Computed properties of Bi3Se3O (P63/m)

The starting structure is a calculated one from the Alexandria database (agm003542585).

How was it computed?
Our DFT code relaxed the cell in r2SCAN, with our DFT code's soft PAW datasets, plane waves to 500 eV, Gaussian smearing of 0.1 eV. A copy was also relaxed with PBEsol (our DFT code) and the machine-learned potential SevenNet-0.

Computing times, on virtual CPUs of a shared AMD EPYC server
Method | k-points | One run
r2SCAN (our DFT code) | 5×5×6 | 77 s on 1 CPU
r2SCAN (VASP) | 5×5×6 | not given
PBEsol (our DFT code) | 5×5×6 | 60 s on 1 CPU
r2SCAN+rVV10 (our DFT code) | 5×5×6 | 36 s on 2 CPUs
HSE06 (our DFT code) | 5×5×6 | 42 s on 16 CPUs
SevenNet-0 | n/a | under 1 s on 1 CPU
One run is the wall time to compute the 14-atom cell from scratch, at fixed geometry with those k-points, plus any analysis of its bands, orbitals and charges, which differs between methods.

The density of states is a broadened average over interpolated bands, and can be 20% or more from the value at the Fermi level itself.

Where are the atoms?
The crystal is hexagonal (P63/m). Its primitive cell in extended XYZ format, in Å:
14
Lattice="8.6929 0 0 -4.3465 7.5283 0 0 0 6.1084" pbc="T T T"
O 0 5.019 1.527
O 4.346 2.509 4.581
Se 1.908 2.297 1.527
Se 2.438 5.231 4.581
Se -1.035 2.801 4.581
Se 5.382 4.727 1.527
Se 5.749 0.504 1.527
Se -1.403 7.024 4.581
Bi -0.9 2.998 1.527
Bi 5.246 4.53 4.581
Bi 5.647 0.72 4.581
Bi -1.3 6.808 1.527
Bi 2.2 5.25 1.527
Bi 2.147 2.278 4.581

What does the calculation predict?
Property | r2SCAN | PBEsol | SevenNet-0
Formation energy (eV/atom) | −0.520 | −0.497 | −0.491
Volume per atom (Å³) | 28.55 | 27.70 | 28.59
Bulk modulus (GPa) | n/a | 47 | n/a
Density of states within 0.4 eV of E_F (states/eV per atom) | 0.29 | 0.32 | n/a

It has no band gap in r2SCAN, and the states at the Fermi level are mainly Bi p. It has none in HSE06 either. With 6×6×8 k-points in place of 5×5×6, r2SCAN gives a density of states within 0.4 eV of E_F of 0.26 states/eV per atom.

What is known of its stability?
At 0 K, PBEsol finds no imaginary vibration at the zone centre, though SevenNet-0 finds it unstable, with imaginary vibration at the zone centre (down to 28i cm⁻¹).